Relaxed structures: Pt5Pd

In Pt5Pd, a fraction x of the Pd atoms was replaced by Au. Every composition used one cell of 12 atoms with 2 of these sites, and the atoms and the lattice relaxed.

Pt5Pd (P2/m), relaxed in PBEsol (our DFT code):
{"group": "P2/m", "cell": {"a": 3.907, "b": 3.898, "c": 6.197, "beta": 108.32}, "sites": [["Pd", "1e", 0.5, 0.5, 0], ["Pt", "1a", 0, 0, 0], ["Pt", "2m", 0.3329, 0, 0.6658], ["Pt", "2n", 0.1652, 0.5, 0.3304]]}

Pt5Pd (P2/m), relaxed in r2SCAN (our DFT code):
{"group": "P2/m", "cell": {"a": 3.932, "b": 3.919, "c": 6.238, "beta": 108.34}, "sites": [["Pd", "1e", 0.5, 0.5, 0], ["Pt", "1a", 0, 0, 0], ["Pt", "2m", 0.3327, 0, 0.6654], ["Pt", "2n", 0.1649, 0.5, 0.3298]]}

Pt5Pd (P2/m), relaxed in OFR2 (VASP):
{"group": "P2/m", "cell": {"a": 3.914, "b": 3.904, "c": 6.211, "beta": 108.32}, "sites": [["Pd", "1e", 0.5, 0.5, 0], ["Pt", "1a", 0, 0, 0], ["Pt", "2m", 0.3329, 0, 0.6657], ["Pt", "2n", 0.1651, 0.5, 0.3301]]}

Pt5Pd (P2/m), relaxed in HSE06 (our DFT code):
{"group": "P2/m", "cell": {"a": 3.93, "b": 3.908, "c": 6.2, "beta": 108.37}, "sites": [["Pd", "1e", 0.5, 0.5, 0], ["Pt", "1a", 0, 0, 0], ["Pt", "2m", 0.3323, 0, 0.6645], ["Pt", "2n", 0.1636, 0.5, 0.3274]]}

Pt10PdAu (C2/m), relaxed in r2SCAN (our DFT code):
{"group": "C2/m", "cell": {"a": 7.916, "b": 7.846, "c": 6.276, "beta": 108.33}, "sites": [["Au", "2a", 0, 0, 0], ["Pd", "2b", 0, 0.5, 0], ["Pt", "4e", 0.25, 0.25, 0], ["Pt", "4i", 0.1656, 0.5, 0.6705], ["Pt", "4i", 0.1688, 0, 0.6674], ["Pt", "8j", 0.0842, 0.2514, 0.3369]]}

Pt10PdAu (C2/m), relaxed in OFR2 (VASP):
{"group": "C2/m", "cell": {"a": 7.878, "b": 7.823, "c": 6.246, "beta": 108.31}, "sites": [["Au", "2a", 0, 0, 0], ["Pd", "2b", 0, 0.5, 0], ["Pt", "4e", 0.25, 0.25, 0], ["Pt", "4i", 0.1656, 0.5, 0.6702], ["Pt", "4i", 0.1686, 0, 0.6669], ["Pt", "8j", 0.0841, 0.2515, 0.3365]]}

Pt10PdAu (C2/m), relaxed in HSE06 (our DFT code):
{"group": "C2/m", "cell": {"a": 7.993, "b": 7.657, "c": 6.323, "beta": 108.38}, "sites": [["Au", "2a", 0, 0, 0], ["Pd", "2b", 0, 0.5, 0], ["Pt", "4e", 0.25, 0.25, 0], ["Pt", "4i", 0.1665, 0.5, 0.6739], ["Pt", "4i", 0.1696, 0, 0.6714], ["Pt", "8j", 0.0848, 0.2514, 0.3391]]}

Pt5Au (P2/m), relaxed in PBEsol (our DFT code):
{"group": "P2/m", "cell": {"a": 3.956, "b": 3.909, "c": 6.267, "beta": 108.29}, "sites": [["Au", "1e", 0.5, 0.5, 0], ["Pt", "1a", 0, 0, 0], ["Pt", "2m", 0.3307, 0, 0.6614], ["Pt", "2n", 0.1664, 0.5, 0.333]]}
